Relaxed structures: Ga5BN3P3

In Ga5BN3P3, every Ga atom was replaced by Al or In. Each began in the structure of Ga5BN3P3, and the atoms and the lattice relaxed within its symmetry.

Ga5BN3P3 (Cm), unstable to distortion according to a learned potential, relaxed in PBE (CP2K):
{"group": "Cm", "cell": {"a": 12.78, "b": 3.484, "c": 8.384, "beta": 106.34}, "sites": [["B", "2a", 0.4646, 0, 0.8931], ["Ga", "2a", 0.0607, 0, 0.6436], ["Ga", "2a", 0.0973, 0, 0.1684], ["Ga", "2a", 0.2088, 0.5, 0.926], ["Ga", "2a", 0.2844, 0.5, 0.6046], ["Ga", "2a", 0.3841, 0, 0.2763], ["N", "2a", 0.077, 0.5, 0.0218], ["N", "2a", 0.1483, 0.5, 0.689], ["N", "2a", 0.4444, 0.5, 0.7713], ["P", "2a", 0.2546, 0, 0.4109], ["P", "2a", 0.3323, 0, 0.9894], ["P", "2a", 0.4955, 0.5, 0.3536]]}

Al5BN3P3 (Cm), unstable to distortion according to a learned potential, relaxed in PBE (CP2K):
{"group": "Cm", "cell": {"a": 12.529, "b": 3.415, "c": 8.291, "beta": 106.25}, "sites": [["Al", "2a", 0.0632, 0, 0.6444], ["Al", "2a", 0.0985, 0, 0.163], ["Al", "2a", 0.2032, 0.5, 0.922], ["Al", "2a", 0.2853, 0.5, 0.6149], ["Al", "2a", 0.382, 0, 0.277], ["B", "2a", 0.4653, 0, 0.889], ["N", "2a", 0.0805, 0.5, 0.0244], ["N", "2a", 0.1472, 0.5, 0.6916], ["N", "2a", 0.4458, 0.5, 0.7653], ["P", "2a", 0.2527, 0, 0.417], ["P", "2a", 0.3305, 0, 0.9866], ["P", "2a", 0.4977, 0.5, 0.3527]]}

In5BN3P3 (Cm), unstable to distortion according to a learned potential, relaxed in PBE (CP2K):
{"group": "Cm", "cell": {"a": 13.807, "b": 3.79, "c": 9.081, "beta": 106.44}, "sites": [["B", "2a", 0.4671, 0, 0.9016], ["In", "2a", 0.0592, 0, 0.6496], ["In", "2a", 0.0908, 0, 0.1621], ["In", "2a", 0.2139, 0.5, 0.9285], ["In", "2a", 0.2887, 0.5, 0.6068], ["In", "2a", 0.3821, 0, 0.2727], ["N", "2a", 0.0691, 0.5, 0.0114], ["N", "2a", 0.1489, 0.5, 0.6867], ["N", "2a", 0.4452, 0.5, 0.7839], ["P", "2a", 0.2496, 0, 0.4054], ["P", "2a", 0.3414, 0, 0.9818], ["P", "2a", 0.496, 0.5, 0.3576]]}

Al5BN3P3 (Cm), held on the lattice of Ga5BN3P3, relaxed in PBEsol (VASP):
{"group": "Cm", "cell": {"a": 12.605, "b": 3.417, "c": 8.27, "beta": 106.39}, "sites": [["Al", "2a", 0.0638, 0, 0.6448], ["Al", "2a", 0.0975, 0, 0.1613], ["Al", "2a", 0.2033, 0.5, 0.9233], ["Al", "2a", 0.2858, 0.5, 0.6181], ["Al", "2a", 0.3808, 0, 0.277], ["B", "2a", 0.4666, 0, 0.888], ["N", "2a", 0.0803, 0.5, 0.0235], ["N", "2a", 0.1468, 0.5, 0.6919], ["N", "2a", 0.4468, 0.5, 0.7664], ["P", "2a", 0.2517, 0, 0.4177], ["P", "2a", 0.3311, 0, 0.9843], ["P", "2a", 0.4973, 0.5, 0.3518]]}

Al5BN3P3 (Cm), held on the lattice of Ga5BN3P3, relaxed in PBE (CP2K):
{"group": "Cm", "cell": {"a": 12.78, "b": 3.485, "c": 8.384, "beta": 106.33}, "sites": [["Al", "2a", 0.0633, 0, 0.6451], ["Al", "2a", 0.0982, 0, 0.1647], ["Al", "2a", 0.2032, 0.5, 0.9214], ["Al", "2a", 0.2847, 0.5, 0.6127], ["Al", "2a", 0.3836, 0, 0.2777], ["B", "2a", 0.4659, 0, 0.8915], ["N", "2a", 0.0797, 0.5, 0.0237], ["N", "2a", 0.1475, 0.5, 0.6919], ["N", "2a", 0.4455, 0.5, 0.764], ["P", "2a", 0.2541, 0, 0.4158], ["P", "2a", 0.3293, 0, 0.987], ["P", "2a", 0.4969, 0.5, 0.3525]]}
